Relaxed structures: GaS

A uniaxial stress strained GaS along [0001]. Positive strain is tensile. The atoms and the rest of the lattice relaxed, so that the only stress is the imposed one.

GaS (R-3m), relaxed in r2SCAN+D3(BJ) (VASP):
{"group": "R-3m", "cell": {"a": 3.586, "c": 23.171}, "sites": [["Ga", "6c", 0, 0, 0.0524], ["S", "6c", 0, 0, 0.2349]]}

GaS (R-3m), relaxed in r2SCAN+rVV10 (VASP):
{"group": "R-3m", "cell": {"a": 3.586, "c": 23.395}, "sites": [["Ga", "6c", 0, 0, 0.0519], ["S", "6c", 0, 0, 0.2356]]}

GaS (R-3m), -0.5% uniaxial strain along [0001], relaxed in r2SCAN+D3(BJ) (VASP):
{"group": "R-3m", "cell": {"a": 3.587, "c": 23.059}, "sites": [["Ga", "6c", 0, 0, 0.0526], ["S", "6c", 0, 0, 0.2346]]}

GaS (R-3m), -0.5% uniaxial strain along [0001], relaxed in rev-vdW-DF2 (VASP):
{"group": "R-3m", "cell": {"a": 3.613, "c": 23.089}, "sites": [["Ga", "6c", 0, 0, 0.053], ["S", "6c", 0, 0, 0.2334]]}

GaS (R-3m), -0.5% uniaxial strain along [0001], relaxed in LDA (GPAW):
{"group": "R-3m", "cell": {"a": 3.567, "c": 22.594}, "sites": [["Ga", "6c", 0, 0, 0.0534], ["S", "6c", 0, 0, 0.2319]]}

GaS (R-3m), -0.5% uniaxial strain along [0001], relaxed in r2SCAN+rVV10 (VASP):
{"group": "R-3m", "cell": {"a": 3.588, "c": 23.267}, "sites": [["Ga", "6c", 0, 0, 0.0522], ["S", "6c", 0, 0, 0.2351]]}

GaS (R-3m), -1% uniaxial strain along [0001], relaxed in r2SCAN+D3(BJ) (VASP):
{"group": "R-3m", "cell": {"a": 3.588, "c": 22.943}, "sites": [["Ga", "6c", 0, 0, 0.0528], ["S", "6c", 0, 0, 0.2342]]}

GaS (R-3m), -1% uniaxial strain along [0001], relaxed in rev-vdW-DF2 (VASP):
{"group": "R-3m", "cell": {"a": 3.615, "c": 22.973}, "sites": [["Ga", "6c", 0, 0, 0.0532], ["S", "6c", 0, 0, 0.233]]}

GaS (R-3m), -1% uniaxial strain along [0001], relaxed in LDA (GPAW):
{"group": "R-3m", "cell": {"a": 3.568, "c": 22.481}, "sites": [["Ga", "6c", 0, 0, 0.0536], ["S", "6c", 0, 0, 0.2315]]}

GaS (R-3m), -1% uniaxial strain along [0001], relaxed in r2SCAN+rVV10 (VASP):
{"group": "R-3m", "cell": {"a": 3.589, "c": 23.15}, "sites": [["Ga", "6c", 0, 0, 0.0525], ["S", "6c", 0, 0, 0.2347]]}

GaS (R-3m), -1.5% uniaxial strain along [0001], relaxed in r2SCAN+D3(BJ) (VASP):
{"group": "R-3m", "cell": {"a": 3.59, "c": 22.827}, "sites": [["Ga", "6c", 0, 0, 0.0531], ["S", "6c", 0, 0, 0.2338]]}

GaS (R-3m), -1.5% uniaxial strain along [0001], relaxed in rev-vdW-DF2 (VASP):
{"group": "R-3m", "cell": {"a": 3.616, "c": 22.857}, "sites": [["Ga", "6c", 0, 0, 0.0534], ["S", "6c", 0, 0, 0.2327]]}

GaS (R-3m), -1.5% uniaxial strain along [0001], relaxed in LDA (GPAW):
{"group": "R-3m", "cell": {"a": 3.57, "c": 22.367}, "sites": [["Ga", "6c", 0, 0, 0.0538], ["S", "6c", 0, 0, 0.2312]]}

GaS (R-3m), -1.5% uniaxial strain along [0001], relaxed in r2SCAN+rVV10 (VASP):
{"group": "R-3m", "cell": {"a": 3.59, "c": 23.033}, "sites": [["Ga", "6c", 0, 0, 0.0528], ["S", "6c", 0, 0, 0.2343]]}

GaS (R-3m), -1.5% uniaxial strain along [0001], other dimensions held, relaxed in r2SCAN+D3(BJ) (VASP):
{"group": "R-3m", "cell": {"a": 3.586, "c": 22.827}, "sites": [["Ga", "6c", 0, 0, 0.0531], ["S", "6c", 0, 0, 0.2338]]}

GaS (R-3m), -1.5% uniaxial strain along [0001], other dimensions held, relaxed in rev-vdW-DF2 (VASP):
{"group": "R-3m", "cell": {"a": 3.611, "c": 22.857}, "sites": [["Ga", "6c", 0, 0, 0.0534], ["S", "6c", 0, 0, 0.2326]]}

GaS (R-3m), -1.5% uniaxial strain along [0001], other dimensions held, relaxed in LDA (GPAW):
{"group": "R-3m", "cell": {"a": 3.565, "c": 22.367}, "sites": [["Ga", "6c", 0, 0, 0.0538], ["S", "6c", 0, 0, 0.231]]}

GaS (R-3m), -1.5% uniaxial strain along [0001], other dimensions held, relaxed in r2SCAN+rVV10 (VASP):
{"group": "R-3m", "cell": {"a": 3.587, "c": 23.033}, "sites": [["Ga", "6c", 0, 0, 0.0528], ["S", "6c", 0, 0, 0.2342]]}
